Computed properties of CuScPBr (I212121)

This crystal was derived from CuGaPBr (I212121; itself made from CuGaSe2 by substitution) by replacing Ga by Sc.

Quantum ESPRESSO relaxed the cell in PBEsol, with GBRV 1.5 ultrasoft PBEsol pseudopotentials, cutoffs of 50 Ry for the orbitals and 400 Ry for the density, and Gaussian smearing of 0.02 eV. A copy was also relaxed with PBE (VASP).

Computing times, on virtual CPUs of a shared server
Method | k-points | One run
PBEsol (Quantum ESPRESSO) | 7×7×7 | 8.5 min on 8 CPUs
PBE (VASP) | 7×7×7 | not given
One run is the wall time to compute the 8-atom cell from scratch, at fixed geometry with those k-points, plus any analysis of its bands, orbitals and charges, which differs between methods.

An atom moved by 1.3 Å as the cell relaxed, so its bonds may not be those that it was built with. A machine-learned potential finds that this structure, once disturbed, distorts and gains at least 187 meV per atom. The formation energy's elemental references include the Br2 molecule and orthorhombic P.

Property | PBEsol | PBE
Band gap (eV) | 0.08 | 0.38
Formation energy (eV/atom) | −0.718 | −0.763
Volume per atom (Å³) | 25.62 | 27.73
Harmonic-mean electron mass (m_e) | n/a | 1.017
Harmonic-mean hole mass (m_e) | n/a | 0.66

The PBEsol gap is so narrow that the bands may be crossed or inverted. Local-orbital LDA in the program SIESTA disagrees on the volume per atom, giving 23.64 Å³. The machine-learned potential MACE-MPA-0 has no result, as it relaxes the crystal to another structure.

data_CuScPBr
_symmetry_space_group_name_H-M 'I212121'
_symmetry_Int_Tables_number 24
_cell_length_a 5.394
_cell_length_b 6.062
_cell_length_c 12.538
_cell_angle_alpha 90
_cell_angle_beta 90
_cell_angle_gamma 90
loop_
_atom_site_label
_atom_site_fract_x
_atom_site_fract_y
_atom_site_fract_z
P1 0.25 0.4706 0
Cu1 0 0.25 0.4999
Sc1 0 0.25 0.8772
Br1 0.2364 0 0.25

Sc has 2 Br at 2.62 and 2 P at 2.44 Å.